Relaxed structures: Y5TiZn6

In Y5TiZn6, every Y atom was replaced by Sc or Lu. Each began in the structure of Y5TiZn6, and the atoms and the lattice relaxed within its symmetry.

Y5TiZn6 (Immm), relaxed in r2SCAN+D3(BJ)-ATM:
{"group": "Immm", "cell": {"a": 4.914, "b": 6.888, "c": 14.79}, "sites": [["Ti", "2d", 0, 0.5, 0], ["Y", "2a", 0, 0, 0], ["Y", "4i", 0, 0, 0.3213], ["Y", "4j", 0, 0.5, 0.3393], ["Zn", "4h", 0, 0.2066, 0.5], ["Zn", "8l", 0, 0.2779, 0.1536]]}

Y5TiZn6 (Immm), relaxed in HSE06:
{"group": "Immm", "cell": {"a": 4.956, "b": 7.001, "c": 14.918}, "sites": [["Ti", "2d", 0, 0.5, 0], ["Y", "2a", 0, 0, 0], ["Y", "4i", 0, 0, 0.3233], ["Y", "4j", 0, 0.5, 0.3381], ["Zn", "4h", 0, 0.2109, 0.5], ["Zn", "8l", 0, 0.2756, 0.1538]]}

Sc5TiZn6 (Immm), spin-polarized, relaxed in PBEsol:
{"group": "Immm", "cell": {"a": 4.631, "b": 6.5, "c": 13.901}, "sites": [["Sc", "2a", 0, 0, 0], ["Sc", "4i", 0, 0, 0.328], ["Sc", "4j", 0, 0.5, 0.3362], ["Ti", "2d", 0, 0.5, 0], ["Zn", "4h", 0, 0.2306, 0.5], ["Zn", "8l", 0, 0.2604, 0.1618]]}

Sc5TiZn6 (Immm), spin-polarized, relaxed in HSE06:
{"group": "Immm", "cell": {"a": 4.705, "b": 6.66, "c": 14.103}, "sites": [["Sc", "2a", 0, 0, 0], ["Sc", "4i", 0, 0, 0.3404], ["Sc", "4j", 0, 0.5, 0.33], ["Ti", "2d", 0, 0.5, 0], ["Zn", "4h", 0, 0.2572, 0.5], ["Zn", "8l", 0, 0.2459, 0.1667]]}

Lu5TiZn6 (Immm), spin-polarized, relaxed in PBEsol:
{"group": "Immm", "cell": {"a": 4.783, "b": 6.7, "c": 14.37}, "sites": [["Lu", "2a", 0, 0, 0], ["Lu", "4i", 0, 0, 0.325], ["Lu", "4j", 0, 0.5, 0.3376], ["Ti", "2d", 0, 0.5, 0], ["Zn", "4h", 0, 0.2188, 0.5], ["Zn", "8l", 0, 0.2683, 0.1577]]}

Lu5TiZn6 (Immm), spin-polarized, relaxed in r2SCAN+D3(BJ)-ATM:
{"group": "Immm", "cell": {"a": 4.807, "b": 6.765, "c": 14.413}, "sites": [["Lu", "2a", 0, 0, 0], ["Lu", "4i", 0, 0, 0.3315], ["Lu", "4j", 0, 0.5, 0.3347], ["Ti", "2d", 0, 0.5, 0], ["Zn", "4h", 0, 0.2314, 0.5], ["Zn", "8l", 0, 0.2597, 0.1617]]}

Lu5TiZn6 (Immm), spin-polarized, relaxed in HSE06:
{"group": "Immm", "cell": {"a": 4.893, "b": 6.928, "c": 14.683}, "sites": [["Lu", "2a", 0, 0, 0], ["Lu", "4i", 0, 0, 0.3389], ["Lu", "4j", 0, 0.5, 0.3308], ["Ti", "2d", 0, 0.5, 0], ["Zn", "4h", 0, 0.2481, 0.5], ["Zn", "8l", 0, 0.252, 0.164]]}

Lu5TiZn6 (Immm), held on the lattice of Y5TiZn6, spin-polarized, relaxed in r2SCAN:
{"group": "Immm", "cell": {"a": 4.938, "b": 6.921, "c": 14.859}, "sites": [["Lu", "2a", 0, 0, 0], ["Lu", "4i", 0, 0, 0.3364], ["Lu", "4j", 0, 0.5, 0.3323], ["Ti", "2d", 0, 0.5, 0], ["Zn", "4h", 0, 0.2408, 0.5], ["Zn", "8l", 0, 0.2547, 0.1631]]}

Lu5TiZn6 (Immm), held on the lattice of Y5TiZn6, spin-polarized, relaxed in PBEsol:
{"group": "Immm", "cell": {"a": 4.884, "b": 6.833, "c": 14.713}, "sites": [["Lu", "2a", 0, 0, 0], ["Lu", "4i", 0, 0, 0.3271], ["Lu", "4j", 0, 0.5, 0.3366], ["Ti", "2d", 0, 0.5, 0], ["Zn", "4h", 0, 0.2215, 0.5], ["Zn", "8l", 0, 0.2664, 0.1581]]}

Lu5TiZn6 (Immm), held on the lattice of Y5TiZn6, spin-polarized, relaxed in HSE06:
{"group": "Immm", "cell": {"a": 4.957, "b": 7.0, "c": 14.918}, "sites": [["Lu", "2a", 0, 0, 0], ["Lu", "4i", 0, 0, 0.3403], ["Lu", "4j", 0, 0.5, 0.3301], ["Ti", "2d", 0, 0.5, 0], ["Zn", "4h", 0, 0.251, 0.5], ["Zn", "8l", 0, 0.2507, 0.1643]]}
